Computed properties of BaRu2GeAs (I4mm)

BaRu2GeAs was modelled from SrRu2GeAs (I4mm) by replacing Sr by Ba.

Structure relaxed by r2SCAN in a DFT program. Relaxed separately: the hybrid HSE06.

Computing times, on virtual CPUs of a shared AMD EPYC server
Method | k-points | One run
r2SCAN | 9×9×9 | 79 s on 1 CPU
r2SCAN+SOC | 9×9×9 | 87 s on 2 CPUs
HSE06 | 7×7×7 | 62 s on 4 CPUs
HISS | 7×7×7 | 59 s on 4 CPUs
PBEsol+DMFT (w2dynamics) | 10×10×10 | not given
One run is the wall time to compute the 5-atom cell from scratch, at fixed geometry with those k-points, plus any analysis of its bands, orbitals and charges, which differs between methods. DMFT's k-points and times are for primitive cells, which can have fewer atoms, and one run covers its bands and all the iterations of its loop.

The plasma energy is the unscreened one, from the bands' slopes on the Fermi surface, which was sampled on a fine grid of its own, and not on the k-mesh. It is not the plasmon's energy, which is shifted by transitions between bands. Among metals that have been measured, Drude fits to optical data mostly come within 10% of such values for simple and noble metals. They are up to about 40% lower for transition metals and their compounds, and lower still for strongly correlated ones. The mean over directions is a root mean square. The resistivity is only the part that phonons cause in a perfect, ordered crystal, by the Boltzmann equation with harmonic phonons and no thermal expansion. In tests, half of 74 compounds measured 1.1 to 2 times r2SCAN's value, or 1.2 to 2.1 times PBEsol's, in part from their defects. A quarter measured more, carbides often several times as much, and a few about a third less than was computed. The mean over directions is the inverse of the mean conductivity, and is near a polycrystal's value. HSE06 tends to make a metal's bands too wide and its moments too large, so a GGA is often nearer to measurement.

The crystal is tetragonal (I4mm). Its primitive cell in extended XYZ format, in Å:
5
Lattice="-4.2793 0 0 0 4.2793 0 2.1397 -2.1397 -5.7803" pbc="T T T"
Ge -2.14 2.14 -1.774
As 0 0 -4.032
Ba -2.14 2.14 -5.763
Ru -2.14 0 -2.913
Ru 0 2.14 -2.913

At 0 K, r2SCAN finds no imaginary vibration in a supercell of 135 atoms.

Formation energy (eV/atom): r2SCAN gives −0.664, HSE06 gives −0.711
Volume per atom (Å³): r2SCAN gives 21.17, HSE06 gives 20.79
Resistivity from phonons at 300 K (mean over directions), in μΩ cm: r2SCAN gives 26.2
Drude plasma energy (mean over directions), in eV: r2SCAN gives 3.42

It has no band gap in r2SCAN, and the states at the Fermi level are mainly Ru d. It has none in HSE06 or HISS either. Dynamical mean-field theory (PBEsol+DMFT in w2dynamics; U = 4.7 eV and J = 0.62 eV on Ru d; a static U of 2 eV on As p) describes the paramagnet at 600 K. Such results depend on U and J, and some true Mott insulators stay metals. The paramagnet is a Fermi liquid. It has a mass enhancement of 1.1 and no large unscreened d moment.